Relaxed structures: Cd3ZnTe4

In Cd3ZnTe4, one Te atom in 16 was replaced by Cl, As or Se. All runs used one cell of 32 atoms, in which the atoms and the lattice relaxed.

Cl substituting for Te in Cd3ZnTe4 (P-43m), 1 in 16, relaxed in PBE (GPAW):
{"group": "R3m", "cell": {"a": 18.367, "c": 11.248}, "sites": [["Cd", "9b", 0.0836, 0.1671, 0.6689], ["Cd", "9b", 0.1699, 0.0849, 0.3352], ["Cd", "18c", 0.0819, 0.4151, 0.6653], ["Cl", "3a", 0, 0, 0.2409], ["Te", "9b", 0.0003, 0.5001, 0.2401], ["Te", "9b", 0.0805, 0.1609, 0.9232], ["Te", "9b", 0.1719, 0.0859, 0.5877], ["Te", "18c", 0.0079, 0.2525, 0.2521], ["Zn", "3a", 0, 0, 0.9878], ["Zn", "9b", 0.1671, 0.3341, 0.3337]]}

As substituting for Te in Cd3ZnTe4 (P-43m), 1 in 16, relaxed in PBE (GPAW):
{"group": "R3m", "cell": {"a": 18.254, "c": 11.173}, "sites": [["As", "3a", 0, 0, 0.7381], ["Cd", "9b", 0.0829, 0.1657, 0.167], ["Cd", "9b", 0.1532, 0.0766, 0.8268], ["Cd", "18c", 0.0011, 0.2504, 0.5008], ["Te", "9b", 0.0791, 0.1582, 0.4213], ["Te", "9b", 0.1668, 0.3335, 0.0735], ["Te", "9b", 0.1731, 0.0866, 0.0828], ["Te", "18c", 0.006, 0.2515, 0.7547], ["Zn", "3a", 0, 0, 0.5192], ["Zn", "9b", 0.1668, 0.3336, 0.8319]]}

Se substituting for Te in Cd3ZnTe4 (P-43m), 1 in 16, relaxed in PBE (GPAW):
{"group": "R3m", "cell": {"a": 18.277, "c": 11.181}, "sites": [["Cd", "9b", 0.0829, 0.1658, 0.1683], ["Cd", "9b", 0.1593, 0.0796, 0.8288], ["Cd", "18c", 0.0009, 0.2509, 0.4996], ["Se", "3a", 0, 0, 0.7393], ["Te", "9b", 0.0001, 0.5001, 0.7401], ["Te", "9b", 0.0792, 0.1585, 0.4229], ["Te", "9b", 0.1725, 0.0863, 0.0841], ["Te", "18c", 0.0067, 0.2517, 0.7535], ["Zn", "3a", 0, 0, 0.5127], ["Zn", "9b", 0.1669, 0.3338, 0.8323]]}
